Relaxed structures: ZrIr4Zn

Hydrostatic pressure was applied to ZrIr4Zn. The atoms and the lattice relaxed at each pressure.

ZrIr4Zn (F-43m), unstable to distortion according to a learned potential, relaxed in LDA (VASP):
{"group": "F-43m", "cell": {"a": 7.248}, "sites": [["Ir", "16e", 0.1255, 0.1255, 0.1255], ["Zn", "4b", 0, 0, 0.5], ["Zr", "4d", 0.25, 0.25, 0.75]]}

ZrIr4Zn (F-43m), at 1.5 GPa, relaxed in LDA (VASP):
{"group": "F-43m", "cell": {"a": 7.235}, "sites": [["Ir", "16e", 0.1255, 0.1255, 0.1255], ["Zn", "4b", 0, 0, 0.5], ["Zr", "4d", 0.25, 0.25, 0.75]]}

ZrIr4Zn (F-43m), at 3 GPa, relaxed in LDA (VASP):
{"group": "F-43m", "cell": {"a": 7.222}, "sites": [["Ir", "16e", 0.1255, 0.1255, 0.1255], ["Zn", "4b", 0, 0, 0.5], ["Zr", "4d", 0.25, 0.25, 0.75]]}

ZrIr4Zn (F-43m), at 4.5 GPa, relaxed in LDA (VASP):
{"group": "F-43m", "cell": {"a": 7.209}, "sites": [["Ir", "16e", 0.1255, 0.1255, 0.1255], ["Zn", "4b", 0, 0, 0.5], ["Zr", "4d", 0.25, 0.25, 0.75]]}

ZrIr4Zn (F-43m), at 6 GPa, relaxed in LDA (VASP):
{"group": "F-43m", "cell": {"a": 7.197}, "sites": [["Ir", "16e", 0.1255, 0.1255, 0.1255], ["Zn", "4b", 0, 0, 0.5], ["Zr", "4d", 0.25, 0.25, 0.75]]}
